Relaxed structures: Fe2Ni3

One point defect at a time was put into Fe2Ni3: Fe vacancy; Ni vacancy (next to 12 Ni). The perfect cell has 35 atoms. Its lattice was held, and the atoms relaxed.

Fe2Ni3 (R-3m), spin-polarized, relaxed in PBE:
{"group": "R-3m", "cell": {"a": 2.511, "c": 30.989}, "sites": [["Fe", "6c", 0, 0, 0.2016], ["Ni", "3a", 0, 0, 0], ["Ni", "6c", 0, 0, 0.3995]]}

A neutral Fe vacancy in Fe2Ni3 (R-3m), 35-atom cell, spin-polarized, relaxed in PBE:
{"group": "R3", "cell": {"a": 6.643, "c": 30.989}, "sites": [["Fe", "3a", 0, 0, 0.7987], ["Fe", "9b", 0.0466, 0.809, 0.4652], ["Fe", "9b", 0.0502, 0.8055, 0.8682], ["Fe", "9b", 0.1389, 0.4207, 0.2011], ["Fe", "9b", 0.1443, 0.4293, 0.7997], ["Ni", "3a", 0, 0, 0.0001], ["Ni", "3a", 0, 0, 0.3995], ["Ni", "3a", 0, 0, 0.5996], ["Ni", "9b", 0.0464, 0.8082, 0.6663], ["Ni", "9b", 0.0472, 0.8105, 0.2667], ["Ni", "9b", 0.0474, 0.8093, 0.0667], ["Ni", "9b", 0.1405, 0.4289, 0.6002], ["Ni", "9b", 0.1427, 0.4287, 0.3995], ["Ni", "9b", 0.1431, 0.4284, 0.9999]]}

A neutral Ni vacancy (next to 12 Ni) in Fe2Ni3 (R-3m), 35-atom cell, spin-polarized, relaxed in PBE:
{"group": "R-3", "cell": {"a": 6.643, "c": 30.989}, "sites": [["Fe", "6c", 0, 0, 0.2017], ["Fe", "18f", 0.0465, 0.8084, 0.4648], ["Fe", "18f", 0.0475, 0.8093, 0.8683], ["Ni", "6c", 0, 0, 0.3992], ["Ni", "18f", 0.0461, 0.8076, 0.2675], ["Ni", "18f", 0.0477, 0.811, 0.0654], ["Ni", "18f", 0.0498, 0.8104, 0.6667]]}
